Computed properties of La2Pd3NiAl2 (P3m1)

The starting structure is a calculated one from the Open Quantum Materials Database.

Method
r2SCAN: meta-GGA DFT (our DFT code), gave the structure
PBEsol: plane-wave DFT (our DFT code), relaxed for itself

Computing times, on virtual CPUs of a shared AMD EPYC server
Method | k-points | One run
r2SCAN (our DFT code) | 9×9×4 | 64 s on 1 CPU
PBEsol (our DFT code) | 9×9×4 | 56 s on 1 CPU
OFR2 (VASP) | 9×9×4 | not given
r2SCAN+rVV10 (VASP) | 9×9×4 | not given
HSE06 (our DFT code) | 7×7×3 | 70 s on 4 CPUs
PBEsol+DMFT (w2dynamics) | 10×10×4 | not given
One run is the wall time to compute the 8-atom cell from scratch, at fixed geometry with those k-points, plus any analysis of its bands, orbitals and charges, which differs between methods. DMFT's k-points and times are for primitive cells, which can have fewer atoms, and one run covers its bands and all the iterations of its loop.

The properties listed below are for a state with no moment on Ni. The resistivity is only the part that phonons cause in a perfect, ordered crystal, by the Boltzmann equation with harmonic phonons and no thermal expansion. In tests, half of 74 compounds measured 1.1 to 2 times r2SCAN's value, or 1.2 to 2.1 times PBEsol's, in part from their defects. A quarter measured more, carbides often several times as much, and a few about a third less than was computed. The mean over directions is the inverse of the mean conductivity, and is near a polycrystal's value.

Structure
The crystal is trigonal (P3m1). Its primitive cell in fractional coordinates:
a, b, c = 4.354, 4.354, 9.892 Å; α, β, γ = 90°, 90°, 120°
Al 0.6667 0.3333 0.2513
Al 0.6667 0.3333 0.7443
Ni 0 0 0.2933
Pd 0 0 0.6813
Pd 0.3333 0.6667 0.1871
Pd 0.3333 0.6667 0.8091
La 0 0 0.0004
La 0.3333 0.6667 0.4877

Properties
Formation energy (eV/atom): r2SCAN gives −0.789, PBEsol gives −0.752
Volume per atom (Å³): r2SCAN gives 20.30, PBEsol gives 19.58
Resistivity from phonons at 300 K (mean over directions), in μΩ cm: r2SCAN gives 21.8, PBEsol gives 20.6
Bulk modulus (GPa): PBEsol gives 91

It has no band gap in r2SCAN. It has none in HSE06 either. Dynamical mean-field theory (PBEsol+DMFT in w2dynamics; U = 8.5 eV and J = 0.93 eV on Ni d; U = 5.1 eV and J = 0.7 eV on Pd d; no 4f states) describes the paramagnet at 600 K. Such results depend on U and J. The paramagnet is a Fermi liquid. It has a mass enhancement of 1.1 and no large unscreened d moment.

Stability
At 0 K, r2SCAN finds no imaginary vibration in a supercell of 256 atoms.